Relaxed structures: In5P2As3

Films of In5P2As3 with (100) faces were cut to different thicknesses. Each has the bulk's composition, and bare surfaces. Indices refer to the conventional cell of the ordered crystal (C2). On the cubic axes of the simpler crystal in which P and As aren't told apart, (100) is of the type {310}. The in-plane lattice was held at the bulk's, and all atoms relaxed.

In5P2As3 (C2), relaxed in HSE06:
{"group": "C2", "cell": {"a": 13.464, "b": 6.024, "c": 9.522, "beta": 134.97}, "sites": [["As", "2a", 0, 0.0002, 0], ["As", "4c", 0.0983, 0.5, 0.7967], ["In", "2b", 0, 0.7637, 0.5], ["In", "4c", 0.106, 0.2502, 0.3077], ["In", "4c", 0.2021, 0.7429, 0.106], ["P", "4c", 0.1997, 0, 0.598]]}

The (100) surface of In5P2As3 (C2), 4.7 Å film, relaxed in HSE06:
10
Lattice="9.5216 0 0 0 6.0243 0 0 0 16.8361" pbc="T T F"
In 3.578 3.313 5.729
P 9.008 3.079 6.431
As 1.062 4.794 6.649
In 7.218 3.999 7.973
In 9.516 1.157 8.418
As 4.755 3.113 8.418
In 2.293 3.999 8.863
As 8.448 4.794 10.187
P 0.502 3.079 10.405
In 5.932 3.313 11.107

The (100) surface of In5P2As3 (C2), 4.7 Å film, relaxed in PBEsol:
10
Lattice="9.4908 0 0 0 5.999 0 0 0 16.8361" pbc="T T F"
In 3.422 3.147 5.838
P 8.997 3.089 6.413
As 1.076 4.784 6.639
In 7.205 4.052 7.934
In 9.485 1.185 8.418
As 4.74 3.164 8.418
In 2.275 4.052 8.902
As 8.403 4.784 10.198
P 0.483 3.089 10.423
In 6.058 3.147 10.998

The (100) surface of In5P2As3 (C2), 4.7 Å film, relaxed in r2SCAN:
10
Lattice="9.5256 0 0 0 6.0267 0 0 0 16.8361" pbc="T T F"
In 3.504 3.198 5.78
P 9.02 3.109 6.411
As 1.088 4.79 6.633
In 7.223 4.051 7.945
In 9.52 1.186 8.418
As 4.757 3.169 8.418
In 2.291 4.051 8.891
As 8.427 4.79 10.203
P 0.495 3.109 10.425
In 6.011 3.198 11.056

The (100) surface of In5P2As3 (C2), 9.5 Å film, relaxed in HSE06:
20
Lattice="9.5216 0 0 0 6.0243 0 0 0 21.5817" pbc="T T F"
In 3.924 0.125 6.476
P 9.257 3.833 6.805
As 1.227 5.6 7.361
As 4.737 3.081 8.033
In 7.074 4.371 8.001
In 0.054 1.802 8.466
In 2.804 4.541 9.305
As 7.597 0.386 9.54
In 5.451 1.778 10.261
P 1.058 3.099 10.47
P 3.686 0.086 11.112
In 8.814 4.791 11.321
As 6.669 3.398 12.041
In 1.94 1.528 12.276
In 4.69 4.814 13.116
As 0.007 0.069 13.548
In 7.192 1.358 13.58
As 3.517 2.588 14.221
P 5.008 0.821 14.777
In 0.82 3.137 15.106

The (100) surface of In5P2As3 (C2), 9.5 Å film, relaxed in PBEsol:
20
Lattice="9.4908 0 0 0 5.999 0 0 0 21.5817" pbc="T T F"
P 9.261 3.805 6.793
In 4.183 0.283 6.982
As 1.291 5.567 7.275
In 7.085 4.31 8.01
As 4.725 3.051 8.102
In 0.099 1.75 8.415
In 2.757 4.524 9.312
As 7.569 0.397 9.506
In 5.443 1.763 10.332
P 1.039 3.046 10.447
P 3.689 0.046 11.135
In 8.777 4.762 11.25
As 6.65 3.397 12.075
In 1.971 1.524 12.27
In 4.629 4.749 13.167
As 0.003 0.052 13.479
In 7.134 1.31 13.572
As 3.438 2.567 14.307
In 0.545 3.283 14.6
P 4.958 0.806 14.789

The (100) surface of In5P2As3 (C2), 9.5 Å film, relaxed in r2SCAN:
20
Lattice="9.5256 0 0 0 6.0267 0 0 0 21.5817" pbc="T T F"
In 4.04 0.256 6.634
P 9.288 3.828 6.78
As 1.265 5.606 7.315
In 7.09 4.345 7.976
As 4.738 3.058 8.064
In 0.07 1.779 8.443
In 2.792 4.54 9.296
As 7.595 0.372 9.516
In 5.464 1.763 10.288
P 1.056 3.079 10.462
P 3.69 0.066 11.12
In 8.807 4.776 11.294
As 6.676 3.386 12.066
In 1.954 1.527 12.286
In 4.675 4.792 13.139
As 0.008 0.045 13.517
In 7.182 1.332 13.606
As 3.481 2.593 14.267
P 4.983 0.815 14.801
In 0.706 3.269 14.948

The (100) surface of In5P2As3 (C2), 14.2 Å film, relaxed in HSE06:
30
Lattice="9.5216 0 0 0 6.0243 0 0 0 26.3274" pbc="T T F"
In 4.023 0.171 6.585
P 9.302 3.762 6.761
As 1.286 5.525 7.337
In 7.082 4.279 7.903
As 4.717 3.056 8.091
In 0.091 1.701 8.399
As 7.584 0.297 9.43
In 2.798 4.548 9.392
In 5.504 1.695 10.258
P 1.018 3.026 10.402
P 3.749 0.104 11.223
In 8.64 4.592 11.202
As 6.609 3.162 12.16
In 1.946 1.583 12.271
As 9.51 0.07 13.164
In 4.75 4.754 13.164
In 7.553 1.583 14.057
As 2.89 3.162 14.167
P 5.75 0.104 15.104
In 0.859 4.592 15.125
P 8.481 3.026 15.925
In 3.995 1.695 16.07
As 1.916 0.297 16.897
In 6.702 4.548 16.935
In 9.408 1.701 17.929
As 4.782 3.056 18.236
In 2.417 4.279 18.424
As 8.213 5.525 18.99
P 0.197 3.762 19.566
In 5.477 0.171 19.743

The (100) surface of In5P2As3 (C2), 14.2 Å film, relaxed in PBEsol:
30
Lattice="9.4908 0 0 0 5.999 0 0 0 26.3274" pbc="T T F"
P 9.291 3.74 6.772
In 4.183 0.234 6.99
As 1.326 5.491 7.287
In 7.085 4.236 7.942
As 4.696 3.048 8.126
In 0.12 1.669 8.384
As 7.563 0.315 9.439
In 2.763 4.537 9.408
In 5.478 1.691 10.286
P 1.007 2.997 10.404
P 3.731 0.095 11.237
In 8.613 4.57 11.186
As 6.593 3.153 12.164
In 1.936 1.574 12.28
As 9.48 0.055 13.164
In 4.734 4.733 13.164
In 7.532 1.574 14.047
As 2.875 3.153 14.163
P 5.737 0.095 15.091
In 0.855 4.57 15.141
P 8.461 2.997 15.923
In 3.99 1.691 16.042
As 1.905 0.315 16.888
In 6.705 4.537 16.919
In 9.348 1.669 17.944
As 4.772 3.048 18.201
In 2.383 4.236 18.386
As 8.142 5.491 19.041
In 5.285 0.234 19.337
P 0.177 3.74 19.556

The (100) surface of In5P2As3 (C2), 14.2 Å film, relaxed in r2SCAN:
30
Lattice="9.5256 0 0 0 6.0267 0 0 0 26.3274" pbc="T T F"
In 4.08 0.225 6.667
P 9.321 3.766 6.74
As 1.309 5.535 7.304
In 7.089 4.27 7.888
As 4.715 3.046 8.099
In 0.097 1.695 8.385
As 7.585 0.292 9.422
In 2.793 4.551 9.379
In 5.509 1.69 10.262
P 1.019 3.022 10.398
P 3.75 0.096 11.222
In 8.644 4.592 11.197
As 6.614 3.161 12.16
In 1.947 1.58 12.272
As 9.514 0.065 13.164
In 4.752 4.748 13.164
In 7.556 1.58 14.056
As 2.889 3.161 14.167
P 5.753 0.096 15.105
In 0.859 4.592 15.131
P 8.484 3.022 15.929
In 3.994 1.69 16.065
As 1.918 0.292 16.906
In 6.71 4.551 16.949
In 9.406 1.695 17.943
As 4.788 3.046 18.228
In 2.414 4.27 18.44
As 8.194 5.535 19.024
P 0.182 3.766 19.587
In 5.423 0.225 19.66

The (100) surface of In5P2As3 (C2), 19.0 Å film, relaxed in HSE06:
40
Lattice="9.5216 0 0 0 6.0243 0 0 0 31.0731" pbc="T T F"
In 4.024 0.156 6.572
P 9.296 3.741 6.733
As 1.282 5.503 7.312
In 7.082 4.248 7.893
As 4.727 3.013 8.102
In 0.084 1.681 8.375
As 7.586 0.267 9.417
In 2.798 4.517 9.362
In 5.517 1.655 10.273
P 1.006 3.015 10.375
P 3.741 0.063 11.201
In 8.642 4.59 11.211
In 1.92 1.544 12.219
As 6.645 3.119 12.175
In 4.765 4.698 13.121
As 9.495 0.069 13.188
In 7.566 1.605 14.148
As 2.885 3.104 14.103
P 5.715 0.078 15.051
In 0.901 4.539 15.087
In 3.831 1.527 15.986
P 8.539 3.09 16.022
In 6.688 4.618 16.925
As 1.847 0.092 16.97
As 4.759 3.081 17.885
In 9.489 1.686 17.952
As 7.61 0.107 18.899
In 2.813 4.556 18.854
In 5.612 1.578 19.862
P 0.992 3.075 19.872
P 3.727 0.002 20.698
In 8.737 4.668 20.8
In 1.935 1.505 21.711
As 6.668 3.279 21.657
In 4.649 4.693 22.698
As 0.006 0 22.971
In 7.172 1.236 23.18
As 3.451 2.491 23.761
P 4.959 0.729 24.34
In 0.708 3.168 24.501

The (100) surface of In5P2As3 (C2), 19.0 Å film, relaxed in PBEsol:
40
Lattice="9.4908 0 0 0 5.999 0 0 0 31.0731" pbc="T T F"
P 9.302 3.723 6.751
In 4.221 0.217 7.009
As 1.34 5.473 7.269
In 7.1 4.205 7.933
As 4.721 3.007 8.154
In 0.127 1.651 8.366
As 7.573 0.287 9.424
In 2.774 4.509 9.388
In 5.503 1.651 10.318
P 1.004 2.989 10.383
P 3.731 0.055 11.228
In 8.62 4.57 11.195
In 1.919 1.539 12.236
As 6.638 3.112 12.193
In 4.754 4.677 13.136
As 9.464 0.062 13.183
As 2.885 3.088 14.115
In 7.544 1.591 14.154
P 5.698 0.074 15.057
In 0.896 4.514 15.078
In 3.821 1.514 15.995
P 8.51 3.074 16.016
In 6.664 4.591 16.919
As 1.833 0.088 16.958
In 9.454 1.677 17.937
As 4.745 3.062 17.89
In 2.798 4.539 18.838
As 7.57 0.112 18.88
P 0.986 3.054 19.845
In 5.588 1.57 19.878
P 3.714 5.989 20.69
In 8.705 4.651 20.755
As 6.635 3.286 21.649
In 1.943 1.509 21.685
In 4.59 4.65 22.708
As 9.487 0.007 22.919
In 7.108 1.205 23.141
As 3.377 2.474 23.804
In 0.497 3.216 24.064
P 4.906 0.723 24.322

The (100) surface of In5P2As3 (C2), 19.0 Å film, relaxed in r2SCAN:
40
Lattice="9.5256 0 0 0 6.0267 0 0 0 31.0731" pbc="T T F"
In 4.112 0.235 6.677
P 9.326 3.747 6.711
As 1.319 5.516 7.273
In 7.101 4.238 7.873
As 4.734 3.005 8.116
In 0.1 1.674 8.357
In 2.798 4.522 9.347
As 7.594 0.263 9.404
In 5.53 1.649 10.282
P 1.012 3.011 10.369
P 3.747 0.054 11.2
In 8.65 4.589 11.2
In 1.926 1.541 12.218
As 6.656 3.119 12.176
In 4.769 4.692 13.121
As 9.501 0.065 13.182
In 7.573 1.6 14.147
As 2.89 3.099 14.105
P 5.718 0.073 15.05
In 0.902 4.536 15.081
In 3.832 1.522 15.992
P 8.543 3.086 16.023
In 6.688 4.613 16.926
As 1.845 0.086 16.968
As 4.759 3.078 17.891
In 9.491 1.679 17.952
As 7.605 0.105 18.897
In 2.809 4.554 18.855
In 5.61 1.576 19.873
P 0.988 3.067 19.873
P 3.722 6.024 20.704
In 8.73 4.662 20.792
In 1.937 1.509 21.726
As 6.666 3.276 21.67
In 4.635 4.687 22.716
As 0 6.018 22.957
In 7.16 1.224 23.2
As 3.416 2.503 23.8
P 4.934 0.733 24.363
In 0.623 3.249 24.396
